Relaxed structures: WMoCuAl9

In WMoCuAl9, every Cu atom was replaced by Rh, Ag or Pt. Each began in the structure of WMoCuAl9, and the atoms and the lattice relaxed within its symmetry.

WMoCuAl9 (P312), relaxed in MS0 (VASP):
{"group": "P312", "cell": {"a": 4.864, "c": 8.725}, "sites": [["Al", "1c", "1/3", "2/3", 0], ["Al", "1d", "1/3", "2/3", 0.5], ["Al", "1f", "2/3", "1/3", 0.5], ["Al", "6l", 0.0016, 0.3256, 0.2437], ["Cu", "1a", 0, 0, 0], ["Mo", "1e", "2/3", "1/3", 0], ["W", "1b", 0, 0, 0.5]]}

WMoRhAl9 (P312), relaxed in PBEsol (our DFT code):
{"group": "P312", "cell": {"a": 4.845, "c": 8.785}, "sites": [["Al", "1c", "1/3", "2/3", 0], ["Al", "1d", "1/3", "2/3", 0.5], ["Al", "1f", "2/3", "1/3", 0.5], ["Al", "6l", 0.0013, 0.3234, 0.2447], ["Mo", "1e", "2/3", "1/3", 0], ["Rh", "1a", 0, 0, 0], ["W", "1b", 0, 0, 0.5]]}

WMoRhAl9 (P312), relaxed in MS0 (VASP):
{"group": "P312", "cell": {"a": 4.845, "c": 8.814}, "sites": [["Al", "1c", "1/3", "2/3", 0], ["Al", "1d", "1/3", "2/3", 0.5], ["Al", "1f", "2/3", "1/3", 0.5], ["Al", "6l", 0.0023, 0.3243, 0.2448], ["Mo", "1e", "2/3", "1/3", 0], ["Rh", "1a", 0, 0, 0], ["W", "1b", 0, 0, 0.5]]}

WMoRhAl9 (P312), relaxed in r2SCAN+SOC (our DFT code):
{"group": "P312", "cell": {"a": 4.846, "c": 8.788}, "sites": [["Al", "1c", "1/3", "2/3", 0], ["Al", "1d", "1/3", "2/3", 0.5], ["Al", "1f", "2/3", "1/3", 0.5], ["Al", "6l", 0.0022, 0.3245, 0.245], ["Mo", "1e", "2/3", "1/3", 0], ["Rh", "1a", 0, 0, 0], ["W", "1b", 0, 0, 0.5]]}

WMoAgAl9 (P312), relaxed in PBEsol (our DFT code):
{"group": "P312", "cell": {"a": 4.918, "c": 8.787}, "sites": [["Ag", "1a", 0, 0, 0], ["Al", "1c", "1/3", "2/3", 0], ["Al", "1d", "1/3", "2/3", 0.5], ["Al", "1f", "2/3", "1/3", 0.5], ["Al", "6l", 0.331, 0.0013, 0.2482], ["Mo", "1e", "2/3", "1/3", 0], ["W", "1b", 0, 0, 0.5]]}

WMoAgAl9 (P312), relaxed in MS0 (VASP):
{"group": "P312", "cell": {"a": 4.92, "c": 8.807}, "sites": [["Ag", "1a", 0, 0, 0], ["Al", "1c", "1/3", "2/3", 0], ["Al", "1d", "1/3", "2/3", 0.5], ["Al", "1f", "2/3", "1/3", 0.5], ["Al", "6l", 0.0003, 0.3298, 0.248], ["Mo", "1e", "2/3", "1/3", 0], ["W", "1b", 0, 0, 0.5]]}

WMoAgAl9 (P312), relaxed in r2SCAN+SOC (our DFT code):
{"group": "P312", "cell": {"a": 4.917, "c": 8.799}, "sites": [["Ag", "1a", 0, 0, 0], ["Al", "1c", "1/3", "2/3", 0], ["Al", "1d", "1/3", "2/3", 0.5], ["Al", "1f", "2/3", "1/3", 0.5], ["Al", "6l", 0.3314, 0.0001, 0.2486], ["Mo", "1e", "2/3", "1/3", 0], ["W", "1b", 0, 0, 0.5]]}

WMoPtAl9 (P312), relaxed in PBEsol (our DFT code):
{"group": "P312", "cell": {"a": 4.867, "c": 8.797}, "sites": [["Al", "1c", "1/3", "2/3", 0], ["Al", "1d", "1/3", "2/3", 0.5], ["Al", "1f", "2/3", "1/3", 0.5], ["Al", "6l", 0.325, 0.0005, 0.2462], ["Mo", "1e", "2/3", "1/3", 0], ["Pt", "1a", 0, 0, 0], ["W", "1b", 0, 0, 0.5]]}

WMoPtAl9 (P312), relaxed in MS0 (VASP):
{"group": "P312", "cell": {"a": 4.864, "c": 8.818}, "sites": [["Al", "1c", "1/3", "2/3", 0], ["Al", "1d", "1/3", "2/3", 0.5], ["Al", "1f", "2/3", "1/3", 0.5], ["Al", "6l", 0.0006, 0.3249, 0.2459], ["Mo", "1e", "2/3", "1/3", 0], ["Pt", "1a", 0, 0, 0], ["W", "1b", 0, 0, 0.5]]}

WMoPtAl9 (P312), relaxed in r2SCAN+SOC (our DFT code):
{"group": "P312", "cell": {"a": 4.867, "c": 8.8}, "sites": [["Al", "1c", "1/3", "2/3", 0], ["Al", "1d", "1/3", "2/3", 0.5], ["Al", "1f", "2/3", "1/3", 0.5], ["Al", "6l", 0.0003, 0.3251, 0.2464], ["Mo", "1e", "2/3", "1/3", 0], ["Pt", "1a", 0, 0, 0], ["W", "1b", 0, 0, 0.5]]}
